Relaxed structures: La2ScTiO6

In La2ScTiO6 at 8 GPa, every Sc atom was replaced by Y or Bi. Each began in the structure of La2ScTiO6, and the atoms and the lattice relaxed at 8 GPa within its symmetry.

La2YTiO6 (P4/mmm), at 8 GPa, relaxed in PBE (VASP):
{"group": "P4/mmm", "cell": {"a": 4.123, "c": 8.009}, "sites": [["La", "2h", 0.5, 0.5, 0.2638], ["O", "2e", 0, 0.5, 0.5], ["O", "2f", 0, 0.5, 0], ["O", "2g", 0, 0, 0.268], ["Ti", "1b", 0, 0, 0.5], ["Y", "1a", 0, 0, 0]]}

La2BiTiO6 (P4/mmm), at 8 GPa, relaxed in PBE (VASP):
{"group": "P4/mmm", "cell": {"a": 4.182, "c": 8.166}, "sites": [["Bi", "1a", 0, 0, 0], ["La", "2h", 0.5, 0.5, 0.2812], ["O", "2e", 0, 0.5, 0.5], ["O", "2f", 0, 0.5, 0], ["O", "2g", 0, 0, 0.2731], ["Ti", "1b", 0, 0, 0.5]]}
